Relaxed structures: NiCu2Zn

In NiCu2Zn, every Cu atom was replaced by Pt or Au. Each began in the structure of NiCu2Zn, and the atoms and the lattice relaxed within its symmetry.

NiCu2Zn (P4/mmm), relaxed in vdW-DF-C09 (SIESTA):
{"group": "P4/mmm", "cell": {"a": 3.532, "c": 3.656}, "sites": [["Cu", "2e", 0, 0.5, 0.5], ["Ni", "1a", 0, 0, 0], ["Zn", "1c", 0.5, 0.5, 0]]}

NiPt2Zn (P4/mmm), spin-polarized, relaxed in vdW-DF-C09 (SIESTA):
{"group": "P4/mmm", "cell": {"a": 3.891, "c": 3.551}, "sites": [["Ni", "1a", 0, 0, 0], ["Pt", "2e", 0, 0.5, 0.5], ["Zn", "1c", 0.5, 0.5, 0]]}

NiAu2Zn (P4/mmm), relaxed in vdW-DF-C09 (SIESTA):
{"group": "P4/mmm", "cell": {"a": 4.014, "c": 3.619}, "sites": [["Au", "2e", 0, 0.5, 0.5], ["Ni", "1a", 0, 0, 0], ["Zn", "1c", 0.5, 0.5, 0]]}

NiPt2Zn (P4/mmm), held on the lattice of NiCu2Zn, spin-polarized, relaxed in PBEsol (VASP):
{"group": "P4/mmm", "cell": {"a": 3.542, "c": 3.646}, "sites": [["Ni", "1a", 0, 0, 0], ["Pt", "2e", 0, 0.5, 0.5], ["Zn", "1c", 0.5, 0.5, 0]]}

NiPt2Zn (P4/mmm), held on the lattice of NiCu2Zn, spin-polarized, relaxed in vdW-DF-C09 (SIESTA):
{"group": "P4/mmm", "cell": {"a": 3.532, "c": 3.656}, "sites": [["Ni", "1a", 0, 0, 0], ["Pt", "2e", 0, 0.5, 0.5], ["Zn", "1c", 0.5, 0.5, 0]]}
